Relaxed structures: TiSn2Se6

Sheets with different numbers of (0001) layers were taken from layered TiSn2Se6, stacked as in the bulk. Each sheet stands free in vacuum, and its atoms and in-plane lattice relaxed.

A sheet of TiSn2Se6 (R-3), 2 layers, relaxed in PBE+D3(BJ) (VASP):
18
Lattice="6.5086 0 0 -3.2543 5.6367 0 0 0 21.8246" pbc="T T F"
Se -0.99 1.722 6.349
Se 2.258 3.918 6.349
Se -1.268 5.633 6.349
Sn 3.254 1.879 7.786
Sn 0 3.758 7.799
Ti 0 0 8.181
Se 4.374 0.006 9.484
Se 1.073 1.845 9.484
Se 4.316 3.785 9.484
Se 2.182 0.034 12.341
Se 5.389 1.872 12.341
Se 2.193 3.73 12.341
Ti 3.254 1.879 13.644
Sn 0 0 14.038
Sn 0 3.758 14.026
Se 4.244 0.157 15.475
Se 1.268 1.883 15.475
Se 4.251 3.598 15.475
